Relaxed structures: TiPd3

In TiPd3, one Pd atom in 24 was replaced by Si or As. All runs used one cell of 32 atoms, in which the atoms and the lattice relaxed.

TiPd3 (Pm-3m), relaxed in N12 (VASP):
{"group": "Pm-3m", "cell": {"a": 3.883}, "sites": [["Pd", "3c", 0, 0.5, 0.5], ["Ti", "1a", 0, 0, 0]]}

Si substituting for Pd in TiPd3 (Pm-3m), 1 in 24, relaxed in r2SCAN (our DFT code):
{"group": "P4/mmm", "cell": {"a": 7.822, "c": 7.71}, "sites": [["Pd", "1b", 0, 0, 0.5], ["Pd", "1c", 0.5, 0.5, 0], ["Pd", "1d", 0.5, 0.5, 0.5], ["Pd", "2e", 0, 0.5, 0.5], ["Pd", "2f", 0, 0.5, 0], ["Pd", "8s", 0, 0.2474, 0.2427], ["Pd", "8t", 0.2495, 0.5, 0.2513], ["Si", "1a", 0, 0, 0], ["Ti", "4j", 0.2567, 0.2567, 0], ["Ti", "4k", 0.2489, 0.2489, 0.5]]}

Si substituting for Pd in TiPd3 (Pm-3m), 1 in 24, relaxed in PBEsol (our DFT code):
{"group": "P4/mmm", "cell": {"a": 7.768, "c": 7.667}, "sites": [["Pd", "1b", 0, 0, 0.5], ["Pd", "1c", 0.5, 0.5, 0], ["Pd", "1d", 0.5, 0.5, 0.5], ["Pd", "2e", 0, 0.5, 0.5], ["Pd", "2f", 0, 0.5, 0], ["Pd", "8s", 0, 0.2478, 0.2431], ["Pd", "8t", 0.2496, 0.5, 0.2513], ["Si", "1a", 0, 0, 0], ["Ti", "4j", 0.2565, 0.2565, 0], ["Ti", "4k", 0.2488, 0.2488, 0.5]]}

Si substituting for Pd in TiPd3 (Pm-3m), 1 in 24, relaxed in N12 (VASP):
{"group": "P4/mmm", "cell": {"a": 7.798, "c": 7.692}, "sites": [["Pd", "1b", 0, 0, 0.5], ["Pd", "1c", 0.5, 0.5, 0], ["Pd", "1d", 0.5, 0.5, 0.5], ["Pd", "2e", 0, 0.5, 0.5], ["Pd", "2f", 0, 0.5, 0], ["Pd", "8s", 0, 0.2473, 0.2434], ["Pd", "8t", 0.2496, 0.5, 0.251], ["Si", "1a", 0, 0, 0], ["Ti", "4j", 0.2564, 0.2564, 0], ["Ti", "4k", 0.2494, 0.2494, 0.5]]}

Si substituting for Pd in TiPd3 (Pm-3m), 1 in 24, relaxed in r2SCAN+rVV10 (our DFT code):
{"group": "P4/mmm", "cell": {"a": 7.795, "c": 7.679}, "sites": [["Pd", "1b", 0, 0, 0.5], ["Pd", "1c", 0.5, 0.5, 0], ["Pd", "1d", 0.5, 0.5, 0.5], ["Pd", "2e", 0, 0.5, 0.5], ["Pd", "2f", 0, 0.5, 0], ["Pd", "8s", 0, 0.2475, 0.2429], ["Pd", "8t", 0.2495, 0.5, 0.2513], ["Si", "1a", 0, 0, 0], ["Ti", "4j", 0.2566, 0.2566, 0], ["Ti", "4k", 0.2489, 0.2489, 0.5]]}

Si substituting for Pd in TiPd3 (Pm-3m), 1 in 24, relaxed in HSE06 (our DFT code):
{"group": "P4/mmm", "cell": {"a": 7.818, "c": 7.682}, "sites": [["Pd", "1b", 0, 0, 0.5], ["Pd", "1c", 0.5, 0.5, 0], ["Pd", "1d", 0.5, 0.5, 0.5], ["Pd", "2e", 0, 0.5, 0.5], ["Pd", "2f", 0, 0.5, 0], ["Pd", "8s", 0, 0.2472, 0.2415], ["Pd", "8t", 0.2495, 0.5, 0.2516], ["Si", "1a", 0, 0, 0], ["Ti", "4j", 0.2578, 0.2578, 0], ["Ti", "4k", 0.2484, 0.2484, 0.5]]}

As substituting for Pd in TiPd3 (Pm-3m), 1 in 24, relaxed in r2SCAN (our DFT code):
{"group": "P4/mmm", "cell": {"a": 7.795, "c": 7.831}, "sites": [["As", "1a", 0, 0, 0], ["Pd", "1b", 0, 0, 0.5], ["Pd", "1c", 0.5, 0.5, 0], ["Pd", "1d", 0.5, 0.5, 0.5], ["Pd", "2e", 0, 0.5, 0.5], ["Pd", "2f", 0, 0.5, 0], ["Pd", "8s", 0, 0.2511, 0.2527], ["Pd", "8t", 0.2503, 0.5, 0.2497], ["Ti", "4j", 0.2542, 0.2542, 0], ["Ti", "4k", 0.2502, 0.2502, 0.5]]}

As substituting for Pd in TiPd3 (Pm-3m), 1 in 24, relaxed in PBEsol (our DFT code):
{"group": "P4/mmm", "cell": {"a": 7.744, "c": 7.773}, "sites": [["As", "1a", 0, 0, 0], ["Pd", "1b", 0, 0, 0.5], ["Pd", "1c", 0.5, 0.5, 0], ["Pd", "1d", 0.5, 0.5, 0.5], ["Pd", "2e", 0, 0.5, 0.5], ["Pd", "2f", 0, 0.5, 0], ["Pd", "8s", 0, 0.2511, 0.2519], ["Pd", "8t", 0.2502, 0.5, 0.2499], ["Ti", "4j", 0.2543, 0.2543, 0], ["Ti", "4k", 0.2498, 0.2498, 0.5]]}

As substituting for Pd in TiPd3 (Pm-3m), 1 in 24, relaxed in N12 (VASP):
{"group": "P4/mmm", "cell": {"a": 7.771, "c": 7.796}, "sites": [["As", "1a", 0, 0, 0], ["Pd", "1b", 0, 0, 0.5], ["Pd", "1c", 0.5, 0.5, 0], ["Pd", "1d", 0.5, 0.5, 0.5], ["Pd", "2e", 0, 0.5, 0.5], ["Pd", "2f", 0, 0.5, 0], ["Pd", "8s", 0, 0.2503, 0.2508], ["Pd", "8t", 0.2502, 0.5, 0.2498], ["Ti", "4j", 0.2532, 0.2532, 0], ["Ti", "4k", 0.2501, 0.2501, 0.5]]}

As substituting for Pd in TiPd3 (Pm-3m), 1 in 24, relaxed in r2SCAN+rVV10 (our DFT code):
{"group": "P4/mmm", "cell": {"a": 7.765, "c": 7.803}, "sites": [["As", "1a", 0, 0, 0], ["Pd", "1b", 0, 0, 0.5], ["Pd", "1c", 0.5, 0.5, 0], ["Pd", "1d", 0.5, 0.5, 0.5], ["Pd", "2e", 0, 0.5, 0.5], ["Pd", "2f", 0, 0.5, 0], ["Pd", "8s", 0, 0.251, 0.2527], ["Pd", "8t", 0.2503, 0.5, 0.2497], ["Ti", "4j", 0.2541, 0.2541, 0], ["Ti", "4k", 0.2502, 0.2502, 0.5]]}

As substituting for Pd in TiPd3 (Pm-3m), 1 in 24, relaxed in HSE06 (our DFT code):
{"group": "P4/mmm", "cell": {"a": 7.78, "c": 7.824}, "sites": [["As", "1a", 0, 0, 0], ["Pd", "1b", 0, 0, 0.5], ["Pd", "1c", 0.5, 0.5, 0], ["Pd", "1d", 0.5, 0.5, 0.5], ["Pd", "2e", 0, 0.5, 0.5], ["Pd", "2f", 0, 0.5, 0], ["Pd", "8s", 0, 0.2507, 0.2535], ["Pd", "8t", 0.2504, 0.5, 0.2498], ["Ti", "4j", 0.2545, 0.2545, 0], ["Ti", "4k", 0.2504, 0.2504, 0.5]]}
